Relaxed structures: GeSnO4

A uniaxial stress strained GeSnO4 along [010]. Positive strain is tensile. Indices refer to the conventional cell of the ordered crystal (Cmmm). On the tetragonal axes of the simpler crystal in which Sn and Ge aren't told apart, [010] is of the type <110>. The atoms and the rest of the lattice relaxed, so that the only stress is the imposed one.

GeSnO4 (Cmmm), -3% uniaxial strain along [010], relaxed in PBEsol (VASP):
{"group": "Cmmm", "cell": {"a": 6.365, "b": 6.424, "c": 3.092}, "sites": [["Ge", "2c", 0, 0.5, 0.5], ["O", "4g", 0.1832, 0.5, 0], ["O", "4j", 0, 0.2089, 0.5], ["Sn", "2a", 0, 0, 0]]}

GeSnO4 (Cmmm), -1.5% uniaxial strain along [010], relaxed in PBEsol (VASP):
{"group": "Cmmm", "cell": {"a": 6.438, "b": 6.464, "c": 3.075}, "sites": [["Ge", "2c", 0, 0.5, 0.5], ["O", "4h", 0.2085, 0, 0.5], ["O", "4i", 0, 0.3168, 0], ["Sn", "2a", 0, 0, 0]]}

GeSnO4 (Cmmm), +1.5% uniaxial strain along [010], relaxed in PBEsol (VASP):
{"group": "Cmmm", "cell": {"a": 6.464, "b": 6.661, "c": 3.046}, "sites": [["Ge", "2c", 0, 0.5, 0.5], ["O", "4h", 0.2077, 0, 0.5], ["O", "4i", 0, 0.3174, 0], ["Sn", "2a", 0, 0, 0]]}

GeSnO4 (Cmmm), +3% uniaxial strain along [010], relaxed in PBEsol (VASP):
{"group": "Cmmm", "cell": {"a": 6.477, "b": 6.759, "c": 3.034}, "sites": [["Ge", "2c", 0, 0.5, 0.5], ["O", "4h", 0.2073, 0, 0.5], ["O", "4i", 0, 0.3181, 0], ["Sn", "2a", 0, 0, 0]]}

GeSnO4 (Cmmm), +3% uniaxial strain along [010], other dimensions held, relaxed in PBEsol (VASP):
{"group": "Cmmm", "cell": {"a": 6.451, "b": 6.759, "c": 3.06}, "sites": [["Ge", "2c", 0, 0.5, 0.5], ["O", "4h", 0.207, 0, 0.5], ["O", "4i", 0, 0.3181, 0], ["Sn", "2a", 0, 0, 0]]}
